Relaxed structures: V2GaC

In V2GaC, one Ga atom in 8 was replaced by Hg or Pb. All runs used one cell of 32 atoms, in which the atoms and the lattice relaxed.

Hg substituting for Ga in V2GaC (P63/mmc), 1 in 8, relaxed in r2SCAN:
{"group": "P-6m2", "cell": {"a": 5.858, "c": 12.893}, "sites": [["C", "2h", "1/3", "2/3", 0.2535], ["C", "6n", 0.3342, 0.1671, 0.2521], ["Ga", "1f", "2/3", "1/3", 0.5], ["Ga", "3j", 0.002, 0.501, 0], ["Ga", "3k", 0.1659, 0.3318, 0.5], ["Hg", "1a", 0, 0, 0], ["V", "2g", 0, 0, 0.3368], ["V", "2i", "2/3", "1/3", 0.1668], ["V", "6n", 0.1683, 0.3366, 0.1696], ["V", "6n", 0.5006, 0.0011, 0.3376]]}

Hg substituting for Ga in V2GaC (P63/mmc), 1 in 8, relaxed in PBEsol:
{"group": "P-6m2", "cell": {"a": 5.822, "c": 12.834}, "sites": [["C", "2h", "1/3", "2/3", 0.2536], ["C", "6n", 0.3341, 0.1671, 0.2522], ["Ga", "1f", "2/3", "1/3", 0.5], ["Ga", "3j", 0.0014, 0.5007, 0], ["Ga", "3k", 0.166, 0.332, 0.5], ["Hg", "1a", 0, 0, 0], ["V", "2g", 0, 0, 0.3368], ["V", "2i", "2/3", "1/3", 0.167], ["V", "6n", 0.1682, 0.3365, 0.1695], ["V", "6n", 0.5005, 0.001, 0.3375]]}

Hg substituting for Ga in V2GaC (P63/mmc), 1 in 8, relaxed in HSE06:
{"group": "P-6m2", "cell": {"a": 5.821, "c": 12.854}, "sites": [["C", "2h", "1/3", "2/3", 0.2534], ["C", "6n", 0.3344, 0.1672, 0.2521], ["Ga", "1f", "2/3", "1/3", 0.5], ["Ga", "3j", 0.0014, 0.5007, 0], ["Ga", "3k", 0.1658, 0.3316, 0.5], ["Hg", "1a", 0, 0, 0], ["V", "2g", 0, 0, 0.3356], ["V", "2i", "2/3", "1/3", 0.1678], ["V", "6n", 0.1682, 0.3364, 0.1706], ["V", "6n", 0.5006, 0.0011, 0.3366]]}

Hg substituting for Ga in V2GaC (P63/mmc), 1 in 8, relaxed in HISS:
{"group": "P-6m2", "cell": {"a": 5.787, "c": 12.778}, "sites": [["C", "2h", "1/3", "2/3", 0.2534], ["C", "6n", 0.335, 0.1675, 0.2521], ["Ga", "1f", "2/3", "1/3", 0.5], ["Ga", "3j", 0.0017, 0.5008, 0], ["Ga", "3k", 0.1655, 0.331, 0.5], ["Hg", "1a", 0, 0, 0], ["V", "2g", 0, 0, 0.3355], ["V", "2i", "2/3", "1/3", 0.1674], ["V", "6n", 0.1682, 0.3363, 0.1708], ["V", "6n", 0.5007, 0.0013, 0.3368]]}

Pb substituting for Ga in V2GaC (P63/mmc), 1 in 8, relaxed in r2SCAN:
{"group": "P-6m2", "cell": {"a": 5.887, "c": 12.836}, "sites": [["C", "2h", "1/3", "2/3", 0.2547], ["C", "6n", 0.3341, 0.167, 0.2526], ["Ga", "1f", "2/3", "1/3", 0.5], ["Ga", "3j", 0.0041, 0.502, 0], ["Ga", "3k", 0.1663, 0.3326, 0.5], ["Pb", "1a", 0, 0, 0], ["V", "2g", 0, 0, 0.3375], ["V", "2i", "2/3", "1/3", 0.1658], ["V", "6n", 0.169, 0.3381, 0.1694], ["V", "6n", 0.5008, 0.0016, 0.3378]]}

Pb substituting for Ga in V2GaC (P63/mmc), 1 in 8, relaxed in PBEsol:
{"group": "P-6m2", "cell": {"a": 5.848, "c": 12.786}, "sites": [["C", "2h", "1/3", "2/3", 0.2547], ["C", "6n", 0.3341, 0.167, 0.2525], ["Ga", "1f", "2/3", "1/3", 0.5], ["Ga", "3j", 0.0034, 0.5017, 0], ["Ga", "3k", 0.1663, 0.3327, 0.5], ["Pb", "1a", 0, 0, 0], ["V", "2g", 0, 0, 0.3374], ["V", "2i", "2/3", "1/3", 0.166], ["V", "6n", 0.1689, 0.3379, 0.1693], ["V", "6n", 0.5008, 0.0016, 0.3378]]}

Pb substituting for Ga in V2GaC (P63/mmc), 1 in 8, relaxed in HSE06:
{"group": "P-6m2", "cell": {"a": 5.85, "c": 12.772}, "sites": [["C", "2h", "1/3", "2/3", 0.2543], ["C", "6n", 0.3342, 0.1671, 0.2525], ["Ga", "1f", "2/3", "1/3", 0.5], ["Ga", "3j", 0.003, 0.5015, 0], ["Ga", "3k", 0.1663, 0.3327, 0.5], ["Pb", "1a", 0, 0, 0], ["V", "2g", 0, 0, 0.3365], ["V", "2i", "2/3", "1/3", 0.1667], ["V", "6n", 0.1687, 0.3375, 0.1698], ["V", "6n", 0.5007, 0.0014, 0.3368]]}

Pb substituting for Ga in V2GaC (P63/mmc), 1 in 8, relaxed in HISS:
{"group": "P-6m2", "cell": {"a": 5.823, "c": 12.671}, "sites": [["C", "2h", "1/3", "2/3", 0.2543], ["C", "6n", 0.3343, 0.1672, 0.2525], ["Ga", "1f", "2/3", "1/3", 0.5], ["Ga", "3j", 0.0032, 0.5016, 0], ["Ga", "3k", 0.1663, 0.3325, 0.5], ["Pb", "1a", 0, 0, 0], ["V", "2g", 0, 0, 0.3365], ["V", "2i", "2/3", "1/3", 0.1665], ["V", "6n", 0.1687, 0.3373, 0.1699], ["V", "6n", 0.5007, 0.0013, 0.3368]]}
